Monoclinic Sr4O2SBr2 from first principles

Sr4O2SBr2 was built from Pb4O2SBr2 (C2/m) by replacing Pb by Sr.

Our DFT code relaxed the cell in r2SCAN, with our DFT code's soft PAW datasets, plane waves to 500 eV, Gaussian smearing of 0.02 eV. That geometry also served for G0W0@HSE06 (VASP). A copy was also relaxed with PBEsol (our DFT code).

Computing times, on virtual CPUs of a shared AMD EPYC server
Method | k-points | One run
r2SCAN (our DFT code) | 6×3×6 | 57 s on 1 CPU
PBEsol (our DFT code) | 6×3×6 | 32 s on 1 CPU
rSCAN (VASP) | 6×3×6 | not given
HSE06 (VASP) | 3×2×3 | not given
HISS (our DFT code) | 3×2×3 | 52 s on 1 CPU
G0W0@HSE06 (VASP) | 3×2×3 | not given
evGW0@r2SCAN (VASP) | 3×2×3 | not given
One run is the wall time to compute the 9-atom cell from scratch, at fixed geometry with those k-points, plus any analysis of its bands, orbitals and charges, which differs between methods.

A machine-learned potential finds that this structure, once disturbed, distorts and gains at least 43 meV per atom. The G0W0@HSE06 gap is rough, as its basis and k-mesh aren't fully converged. The formation energy's elemental references include the Br2 molecule and the S8 molecule.

The crystal is monoclinic (C2/m). Its primitive cell in extended XYZ format, in Å:
9
Lattice="0 4.1713 0 -2.4687 0 7.2546 8.0265 -2.0856 -0.0934" pbc="T T T"
O 5.169 0 0.082
O 0.389 2.086 7.079
S 0 0 0
Br 0.691 0 3.883
Br 4.867 2.086 3.279
Sr 2.975 0 1.015
Sr 2.583 2.086 6.146
Sr 6.88 0 1.538
Sr -1.323 2.086 5.623

At 0 K, r2SCAN finds no imaginary vibration at the zone centre.

Property | r2SCAN | G0W0@HSE06 | PBEsol
Band gap (eV) | 2.94 | 4.25 | 2.37
Formation energy (eV/atom) | −2.665 | n/a | −2.455
Volume per atom (Å³) | 26.88 | n/a | 25.99
Mean static permittivity | 11.5 | n/a | 12.3
Bulk modulus (GPa) | n/a | n/a | 24

In r2SCAN the gap is nearly direct; the valence edge is mainly O p and S p. The self-consistent evGW0@r2SCAN in the program VASP gives a band gap of 4.06 eV. MS-PBEl in the program VASP has no result, as it relaxes the crystal to another structure. The machine-learned potential MACE-MPA-0 has no result, as it relaxes the crystal to another structure.